Computed properties of Au3Ag3Sb2 (Pmm2)

This crystal was built from Au3Ag3Sn2 (Pmm2; itself made from Ag3Sn by substitution) by replacing Sn by Sb.

How was it computed?
VASP relaxed the cell in PBEsol, with PBE PAW potentials (Ag, Sb, Au), a 450 eV cutoff, Gaussian smearing of 0.1 eV. A copy was also relaxed with the machine-learned potential PET-MAD-S 1.6.

Computing times, on virtual CPUs of a shared server
Method | k-points | One run
PBEsol (VASP) | 12×4×7 | 2.8 min on 2 CPUs
PET-MAD-S 1.6 | n/a | under 1 s on 1 CPU
One run is the wall time to compute the 8-atom cell from scratch, at fixed geometry with those k-points, plus any analysis of its bands, orbitals and charges, which differs between methods.

A machine-learned potential finds that this structure, once disturbed, distorts and gains at least 60 meV per atom. The density of states is a broadened average over interpolated bands, and can be 20% or more from the value at the Fermi level itself.

Where are the atoms?
{"space_group": "Pmm2 (No. 25)", "abc_angstrom": [3.137, 9.274, 5.279], "angles": [90, 90, 90], "sites": [["Ag", "2h", 0.5, 0.2674, 0.8332], ["Ag", "1d", 0.5, 0.5, 0.49], ["Sb", "1a", 0, 0, 0.0031], ["Sb", "1c", 0.5, 0, 0.5009], ["Au", "1b", 0, 0.5, 0.0015], ["Au", "2g", 0, 0.2614, 0.3357]]}

What is known of its stability?
At 0 K, PET-MAD-S 1.6 finds it unstable, with imaginary vibration at the zone centre (down to 62i cm⁻¹). In PBEsol it is unstable against its elements.

What does the calculation predict?
Property | PBEsol | PET-MAD-S 1.6
Formation energy (eV/atom) | 0.106 | 0.150
Volume per atom (Å³) | 19.20 | 20.17
Density of states at E_F (states/eV per atom) | 0.34 | n/a

It has no band gap in PBEsol.